Relaxed structures: HfSe2

The amount of P in a sheet of HfSe2 was varied, by putting it in place of one Se atom in cells of 48, 27 and 12 atoms. In each cell the atoms and the in-plane lattice relaxed.

A sheet of HfSe2, relaxed in PBEsol:
3
Lattice="3.6168 0 0 -1.8084 3.1322 0 0 0 16.3572" pbc="T T F"
Se 0 2.088 6.505
Hf 1.808 1.044 8.179
Se 0 2.088 9.852

P substituting for Se in a sheet of HfSe2, 3.12% P, relaxed in PBEsol:
48
Lattice="14.5266 0 0 -7.2633 12.5804 0 0 0 16.3572" pbc="T T F"
Se 3.671 2.09 6.473
Se 7.266 2.104 6.475
Se 10.861 2.09 6.473
Se 5.445 5.237 6.49
Se 9.088 5.237 6.49
Se -1.827 5.274 6.473
Se 1.833 5.274 6.473
Se -3.636 8.381 6.475
Se 0.003 8.396 6.482
Se 3.642 8.381 6.475
Se 7.266 8.392 6.49
Se -5.422 11.501 6.473
Se -1.804 11.525 6.482
Se 1.809 11.525 6.482
Se 5.428 11.501 6.473
P 0.003 2.095 7.17
Hf 0.003 10.482 8.15
Hf 2.036 0.921 8.166
Hf 12.497 0.921 8.166
Hf 5.486 1.036 8.155
Hf 9.047 1.036 8.155
Hf 3.639 4.194 8.168
Hf 7.266 4.193 8.159
Hf 10.893 4.194 8.168
Hf 0.003 4.442 8.166
Hf 5.452 7.336 8.159
Hf 9.081 7.336 8.159
Hf -1.821 7.373 8.155
Hf 1.827 7.373 8.155
Hf -3.602 10.457 8.155
Hf 3.607 10.457 8.155
Hf 7.266 10.477 8.168
Se 0.003 2.095 9.536
Se 7.266 2.103 9.837
Se 5.453 5.241 9.832
Se 9.08 5.241 9.832
Se -3.636 8.381 9.837
Se 0.003 8.391 9.827
Se 3.642 8.381 9.837
Se 7.266 8.382 9.832
Se -1.808 11.527 9.827
Se 1.813 11.527 9.827
Se 3.698 2.107 9.854
Se 10.834 2.107 9.854
Se -1.856 5.289 9.854
Se 1.861 5.289 9.854
Se -5.423 11.469 9.854
Se 5.429 11.469 9.854

P substituting for Se in a sheet of HfSe2, 5.56% P, relaxed in PBEsol:
27
Lattice="10.9361 0 0 -5.468 9.4709 0 0 0 16.3572" pbc="T T F"
Se 3.67 2.119 6.488
Se 7.236 2.119 6.488
Se -1.866 5.295 6.488
Se 1.836 5.295 6.488
Se 5.453 5.266 6.525
Se -3.649 8.384 6.488
Se -0.015 8.423 6.535
Se 3.619 8.384 6.488
P -0.015 2.109 7.146
Hf 2.017 0.936 8.137
Hf 8.889 0.936 8.137
Hf -0.015 4.455 8.137
Hf 5.453 1.041 8.209
Hf 3.632 4.214 8.196
Hf 7.275 4.214 8.196
Hf -1.824 7.379 8.209
Hf 1.794 7.379 8.209
Hf 5.453 7.369 8.196
Se -0.015 2.109 9.511
Se 3.661 2.118 9.871
Se 7.245 2.118 9.871
Se -1.861 5.288 9.871
Se 1.831 5.288 9.871
Se 5.453 5.266 9.863
Se -3.653 8.392 9.871
Se -0.015 8.423 9.881
Se 3.623 8.392 9.871

P substituting for Se in a sheet of HfSe2, 12.5% P, relaxed in PBEsol:
12
Lattice="7.3791 0 0 -3.6896 6.3905 0 0 0 16.3572" pbc="T T F"
Se 3.69 2.145 6.444
Se -1.858 5.318 6.444
Se 1.858 5.318 6.444
P 0 2.13 7.175
Hf 2.039 0.953 8.136
Hf 5.34 0.953 8.136
Hf 0 4.484 8.136
Hf 3.69 4.26 8.162
Se 0 2.13 9.527
Se 3.69 2.169 9.846
Se -1.879 5.306 9.846
Se 1.879 5.306 9.846
